Orthorhombic HfZr5Ti4Mn6 from first principles

The starting structure is that of Hf5Zr5Ga6 (Amm2), with Ga replaced by Mn, and the Hf on one of its sites replaced by Ti.

VASP relaxed the atoms and the lattice in PBE, with PBE PAW potentials (Ti_pv, Mn_pv, Zr_sv, Hf_pv), a 520 eV cutoff, Gaussian smearing of 0.1 eV and 5×4×4 k-points along the computed cell's own vectors. The spins are collinear and spin–orbit coupling is left out, so no moment has an orbital part. An atom's moment is the part within a sphere round it, so the atoms' moments needn't add up to the cell's. In a test, such moments on V to Ni lay typically 0.2 to 0.4 μB from measured ordered moments. In a test, a search of spin orders like the one below ended with antiparallel spins for three in four known antiferromagnets, and with parallel ones for seven in eight ferromagnets.

Computing times, on virtual CPUs of a shared Intel Xeon server
Method | k-points | Work | Runs | Total CPU time
PBE (VASP) | 5×4×4 | 1 cell of 16 atoms, relaxed | 7 | 9.3 h
A total includes any relaxation, mostly from another method's geometry, and further runs for band edges, spin states, other properties or references, whose cells and meshes can differ.

The PBE formation energy is against the pure elements, each relaxed by the same method, and has no fitted corrections. In a test on known compounds, such values lay typically 0.05 eV per atom from measured enthalpies, and over 0.18 in one case of ten. It doesn't show whether the crystal is stable against other compounds.

The crystal is orthorhombic (Amm2). Its 16-atom cell in POSCAR format:
HfZr5Ti4Mn6
1.0
5.4104 0 0
0 6.5389 3.7909
0 -6.5389 3.7909
Ti Mn Zr Hf
4 6 5 1
Direct
0.7495 0.6638 0.3338
0.7495 0.3338 0.6638
0.2505 0.3338 0.6638
0.2505 0.6638 0.3338
0.5 0.591 0.591
0.5 0.9986 0.4103
0.5 0.4103 0.9986
0 0.4097 0.4097
0 0.9994 0.5892
0 0.5892 0.9994
0.5 0.0012 0.7565
0.5 0.7565 0.0012
0 0.7552 0.7552
0 0.0014 0.2453
0 0.2453 0.0014
0.5 0.2472 0.2472

Spin moments in μB, in the same order of atoms:
PBE: −0.53 −0.53 −0.53 −0.53 1.24 1.40 1.40 1.16 1.45 1.45 −0.18 −0.18 −0.17 −0.18 −0.18 −0.16

Net spin moment of the 16-atom cell: PBE gives 4.16 μB
Formation energy: PBE gives −0.057 eV/atom
Volume: PBE gives 16.76 Å³ per atom

In PBE the state given has antiparallel spins that don't cancel, and no gap or one of under 0.1 eV. Its spins started with sizes of 4 μB on Mn. The crystal was first relaxed from a start with parallel spins, and two other patterns of signs were then tried at that geometry. The first state is the one given. The nearest other had antiparallel spins that don't cancel, with a net moment of 0.15 μB for this cell, and lay 35 meV per atom of Mn above it. An order that wasn't tried may lie lower. The relaxation kept the symmetry of the atoms and their starting spins. Any distortions of under 0.02 Å were then averaged out.